Magnetic moments of Mn2Ag5O6 (P-31m)

The starting structure is that of Ag5Pb2O6 (P31m), with Pb replaced by Mn.

VASP relaxed the atoms and the lattice in PBE+U, with PBE PAW potentials (O, Mn_pv, Ag), a 520 eV cutoff, Gaussian smearing of 0.05 eV, U = 3.9 eV on Mn d and 5×5×4 k-points along the computed cell's own vectors. r2SCAN was run once at that geometry, with no U, from the same starting spins. The spins are collinear and spin–orbit coupling is left out, so no moment has an orbital part. An atom's moment is the part within a sphere round it, so the atoms' moments needn't add up to the cell's. In a test, such moments on V to Ni lay typically 0.2 to 0.4 μB from measured ordered moments. In a test, a search of spin orders like the one below ended with antiparallel spins for three in four known antiferromagnets, and with parallel ones for seven in eight ferromagnets.

Computing times, on virtual CPUs of a shared Intel Xeon server
Method | k-points | Work | Runs | Total CPU time
PBE+U (VASP) | 5×5×4 | 1 cell of 13 atoms, relaxed | 8 | 2.7 h
r2SCAN (VASP) | 5×5×4 | 1 cell of 13 atoms, fixed geometry | 1 | 22 min
A total includes any relaxation, mostly from another method's geometry, and further runs for band edges, spin states, other properties or references, whose cells and meshes can differ.

In a metal, r2SCAN tends to overstate moments. The PBE+U formation energy is against the pure elements, each relaxed by the same method but with no U on Mn. It includes the fitted corrections of Wang et al. (2021) that the Materials Project uses: −0.687 eV for each O and −1.668 eV for each Mn. In a test on known compounds, such values lay typically 0.05 eV per atom from measured enthalpies, and over 0.18 in one case of ten. It doesn't show whether the crystal is stable against other compounds.

The crystal is trigonal, P-31m (No. 162), with a = 5.626 Å, c = 6.236 Å. These and the sites are of the conventional cell, and the computed one has 13 atoms.

Element | Site | Position | Spin moment in PBE+U (μB) | Spin moment in r2SCAN (μB)
O | 6k | 0, 0.6069, 0.1738 | −0.14 | −0.07
Mn | 2c | 1/3, 2/3, 0 | 3.88 | 3.57
Ag | 3g | 0, 1/2, 1/2 | −0.02 | 0.00
Ag | 2e | 0, 0, 0.2685 | −0.01 | 0.01

Property | Method and value
Net spin moment of the 13-atom cell | PBE+U gives 7.00 μB, r2SCAN gives 7.00 μB
Formation energy | PBE+U gives −0.992 eV/atom
Volume | PBE+U gives 13.15 Å³ per atom

In PBE+U the state given has parallel spins, and no gap or one of under 0.1 eV. Its spins started with sizes of 5 μB on Mn. The crystal was first relaxed from a start with parallel spins, and two other patterns of signs were then tried at that geometry. The first state is the one given. The nearest other had antiparallel spins that cancel, and lay 23 meV per atom of Mn above it. An order that wasn't tried may lie lower. The relaxation kept the symmetry of the atoms and their starting spins. Any distortions of under 0.02 Å were then averaged out. The crystal started in the space group P31m and ended in P-31m.